Trigonal NaPO3 from first principles

NaPO3 was derived from AgNO3 (R3m) by replacing N by P, then replacing Ag by Na.

How was it computed?
Structure relaxed by rev-vdW-DF2 in the program VASP. Also run on that structure: G0W0@PBEsol (VASP) and the hybrid HSE06@PBE (GPAW).

Computing times, on virtual CPUs of a shared server
Method | k-points | One run
rev-vdW-DF2 (VASP) | 7×7×7 | not given
HSE06@PBE (GPAW) | 4×4×4 | 55 s on 2 CPUs
G0W0@PBEsol (VASP) | 3×3×3 | not given
One run is the wall time to compute the 5-atom cell from scratch, at fixed geometry with those k-points, plus any analysis of its bands, orbitals and charges, which differs between methods.

A machine-learned potential finds that this structure, once disturbed, distorts and gains at least 128 meV per atom. The G0W0@PBEsol k-mesh misses a band edge, which was reached by a step of 0.08 eV along the rev-vdW-DF2 bands. The formation energy's elemental references include orthorhombic P.

Where are the atoms?
The crystal is trigonal (R3m). Its primitive cell in POSCAR format:
NaPO3
1.0
2.7819 1.6061 2.7023
-2.7819 1.6061 2.7023
0 -3.2122 2.7023
P O Na
1 3 1
Direct
0.5583 0.5583 0.5583
0.4128 0.4128 0.8765
0.8765 0.4128 0.4128
0.4128 0.8765 0.4128
0.0408 0.0408 0.0408

Na has 3 O at 2.33 Å; P has 3 O at 1.49 Å.

What does the calculation predict?
Property | Method and value
Band gap (eV) | rev-vdW-DF2 gives 2.73, G0W0@PBEsol gives 5.82, HSE06@PBE gives 4.65
Formation energy (eV/atom) | rev-vdW-DF2 gives −2.042
Volume per atom (Å³) | rev-vdW-DF2 gives 14.49
Harmonic-mean electron mass (m_e) | rev-vdW-DF2 gives 0.581
Harmonic-mean hole mass (m_e) | rev-vdW-DF2 gives 2.22
Highest TO phonon at Γ (cm⁻¹) | rev-vdW-DF2 gives 1208

In rev-vdW-DF2 the gap is indirect; the valence edge is mainly O p.

What is known of its stability?
At 0 K, rev-vdW-DF2 finds it unstable against strain.